Relaxed structures: MoSiC2

Biaxial strain was applied to MoSiC2 in the (10-10) plane. Positive strain is tensile. Indices refer to the conventional cell of the ordered crystal (R3m). The atoms and the rest of the lattice relaxed, so that the only stress is the imposed one.

MoSiC2 (R3m), -2.4% biaxial strain in the (10-10) plane, relaxed in PBE (VASP):
{"group": "Cm", "cell": {"a": 5.5, "b": 3.039, "c": 5.781, "beta": 109.34}, "sites": [["C", "2a", 0.0141, 0, 0.0224], ["C", "2a", 0.4888, 0, 0.4711], ["Mo", "2a", 0.3706, 0.5, 0.637], ["Si", "2a", 0.3765, 0, 0.1194]]}

MoSiC2 (R3m), -1.2% biaxial strain in the (10-10) plane, relaxed in PBE (VASP):
{"group": "Cm", "cell": {"a": 5.442, "b": 3.076, "c": 5.827, "beta": 108.59}, "sites": [["C", "2a", 0.0104, 0.5, 0.5291], ["C", "2a", 0.4896, 0.5, 0.9779], ["Mo", "2a", 0.1247, 0, 0.3625], ["Si", "2a", 0.1253, 0.5, 0.8805]]}

MoSiC2 (R3m), +1.2% biaxial strain in the (10-10) plane, relaxed in PBE (VASP):
{"group": "Cm", "cell": {"a": 5.349, "b": 3.151, "c": 5.919, "beta": 107.12}, "sites": [["C", "2a", 0.009, 0.5, 0.5287], ["C", "2a", 0.4955, 0.5, 0.9786], ["Mo", "2a", 0.1173, 0, 0.3623], ["Si", "2a", 0.1281, 0.5, 0.8804]]}

MoSiC2 (R3m), +2.4% biaxial strain in the (10-10) plane, relaxed in PBE (VASP):
{"group": "Cm", "cell": {"a": 5.309, "b": 3.188, "c": 5.968, "beta": 106.46}, "sites": [["C", "2a", 0.0086, 0.5, 0.5282], ["C", "2a", 0.4979, 0.5, 0.9789], ["Mo", "2a", 0.1144, 0, 0.3623], ["Si", "2a", 0.1291, 0.5, 0.8806]]}

MoSiC2 (R3m), +2.4% biaxial strain in the (10-10) plane, other dimensions held, relaxed in PBE (VASP):
{"group": "Cm", "cell": {"a": 5.393, "b": 3.188, "c": 6.0, "beta": 107.44}, "sites": [["C", "2a", 0.0042, 0, 0.0211], ["C", "2a", 0.491, 0, 0.4731], ["Mo", "2a", 0.3826, 0.5, 0.6369], ["Si", "2a", 0.3722, 0, 0.1189]]}
